Relaxed structures: MgZrSb2

In MgZrSb2, one Mg atom in 9 was replaced by Cu or Ag. All runs used one cell of 36 atoms, in which the atoms and the lattice relaxed.

MgZrSb2 (P-3m1), relaxed in PBEsol:
{"group": "P-3m1", "cell": {"a": 4.072, "c": 6.899}, "sites": [["Mg", "1a", 0, 0, 0], ["Sb", "2d", "1/3", "2/3", 0.2499], ["Zr", "1b", 0, 0, 0.5]]}

MgZrSb2 (P-3m1), relaxed in r2SCAN+SOC:
{"group": "P-3m1", "cell": {"a": 4.131, "c": 6.931}, "sites": [["Mg", "1a", 0, 0, 0], ["Sb", "2d", "1/3", "2/3", 0.2501], ["Zr", "1b", 0, 0, 0.5]]}

MgZrSb2 (P-3m1), relaxed in HSE06:
{"group": "P-3m1", "cell": {"a": 4.111, "c": 6.926}, "sites": [["Mg", "1a", 0, 0, 0], ["Sb", "2d", "1/3", "2/3", 0.2506], ["Zr", "1b", 0, 0, 0.5]]}

Cu substituting for Mg in MgZrSb2 (P-3m1), 1 in 9, relaxed in r2SCAN:
{"group": "R-3m", "cell": {"a": 12.384, "c": 20.544}, "sites": [["Cu", "3a", 0, 0, 0], ["Mg", "6c", 0, 0, 0.3342], ["Mg", "18f", 0, 0.3352, 0], ["Sb", "18h", 0.1086, 0.2172, 0.9199], ["Sb", "18h", 0.1097, 0.5549, 0.2492], ["Sb", "18h", 0.1106, 0.2212, 0.2499], ["Zr", "3b", 0, 0, 0.5], ["Zr", "6c", 0, 0, 0.1643], ["Zr", "18g", 0, 0.3372, 0.5]]}

Cu substituting for Mg in MgZrSb2 (P-3m1), 1 in 9, relaxed in PBEsol:
{"group": "R-3m", "cell": {"a": 12.194, "c": 20.449}, "sites": [["Cu", "3a", 0, 0, 0], ["Mg", "6c", 0, 0, 0.3351], ["Mg", "18f", 0, 0.3364, 0], ["Sb", "18h", 0.1079, 0.2159, 0.9212], ["Sb", "18h", 0.1088, 0.5544, 0.2488], ["Sb", "18h", 0.1103, 0.2206, 0.25], ["Zr", "3b", 0, 0, 0.5], ["Zr", "6c", 0, 0, 0.1644], ["Zr", "18g", 0, 0.3389, 0.5]]}

Cu substituting for Mg in MgZrSb2 (P-3m1), 1 in 9, relaxed in r2SCAN+SOC:
{"group": "R-3m", "cell": {"a": 12.372, "c": 20.571}, "sites": [["Cu", "3a", 0, 0, 0], ["Mg", "6c", 0, 0, 0.3343], ["Mg", "18f", 0, 0.3351, 0], ["Sb", "18h", 0.1086, 0.2172, 0.92], ["Sb", "18h", 0.1096, 0.5548, 0.2491], ["Sb", "18h", 0.1106, 0.2211, 0.25], ["Zr", "3b", 0, 0, 0.5], ["Zr", "6c", 0, 0, 0.1644], ["Zr", "18g", 0, 0.3374, 0.5]]}

Cu substituting for Mg in MgZrSb2 (P-3m1), 1 in 9, relaxed in HSE06:
{"group": "R-3m", "cell": {"a": 12.327, "c": 20.53}, "sites": [["Cu", "3a", 0, 0, 0], ["Mg", "6c", 0, 0, 0.3344], ["Mg", "18f", 0, 0.335, 0], ["Sb", "18h", 0.1087, 0.2174, 0.9196], ["Sb", "18h", 0.1096, 0.5548, 0.2489], ["Sb", "18h", 0.1106, 0.2213, 0.2499], ["Zr", "3b", 0, 0, 0.5], ["Zr", "6c", 0, 0, 0.1645], ["Zr", "18g", 0, 0.3375, 0.5]]}

Ag substituting for Mg in MgZrSb2 (P-3m1), 1 in 9, relaxed in r2SCAN:
{"group": "R-3m", "cell": {"a": 12.412, "c": 20.672}, "sites": [["Ag", "3a", 0, 0, 0], ["Mg", "6c", 0, 0, 0.3336], ["Mg", "18f", 0, 0.3344, 0], ["Sb", "18h", 0.1108, 0.5554, 0.2496], ["Sb", "18h", 0.1108, 0.2217, 0.2497], ["Sb", "18h", 0.1109, 0.2219, 0.9172], ["Zr", "3b", 0, 0, 0.5], ["Zr", "6c", 0, 0, 0.1647], ["Zr", "18g", 0, 0.3348, 0.5]]}

Ag substituting for Mg in MgZrSb2 (P-3m1), 1 in 9, relaxed in PBEsol:
{"group": "R-3m", "cell": {"a": 12.22, "c": 20.575}, "sites": [["Ag", "3a", 0, 0, 0], ["Mg", "6c", 0, 0, 0.3342], ["Mg", "18f", 0, 0.3355, 0], ["Sb", "18h", 0.1102, 0.5551, 0.2495], ["Sb", "18h", 0.1105, 0.2209, 0.9183], ["Sb", "18h", 0.1106, 0.2212, 0.2498], ["Zr", "3b", 0, 0, 0.5], ["Zr", "6c", 0, 0, 0.1647], ["Zr", "18g", 0, 0.3358, 0.5]]}

Ag substituting for Mg in MgZrSb2 (P-3m1), 1 in 9, relaxed in r2SCAN+SOC:
{"group": "R-3m", "cell": {"a": 12.402, "c": 20.692}, "sites": [["Ag", "3a", 0, 0, 0], ["Mg", "6c", 0, 0, 0.3336], ["Mg", "18f", 0, 0.3344, 0], ["Sb", "18h", 0.1107, 0.5554, 0.2496], ["Sb", "18h", 0.1108, 0.2216, 0.2498], ["Sb", "18h", 0.111, 0.2219, 0.9173], ["Zr", "3b", 0, 0, 0.5], ["Zr", "6c", 0, 0, 0.1648], ["Zr", "18g", 0, 0.3348, 0.5]]}

Ag substituting for Mg in MgZrSb2 (P-3m1), 1 in 9, relaxed in HSE06:
{"group": "R-3m", "cell": {"a": 12.351, "c": 20.653}, "sites": [["Ag", "3a", 0, 0, 0], ["Mg", "6c", 0, 0, 0.3336], ["Mg", "18f", 0, 0.3343, 0], ["Sb", "18h", 0.1108, 0.5554, 0.2496], ["Sb", "18h", 0.1109, 0.2217, 0.2497], ["Sb", "18h", 0.111, 0.2219, 0.917], ["Zr", "3b", 0, 0, 0.5], ["Zr", "6c", 0, 0, 0.1648], ["Zr", "18g", 0, 0.3347, 0.5]]}
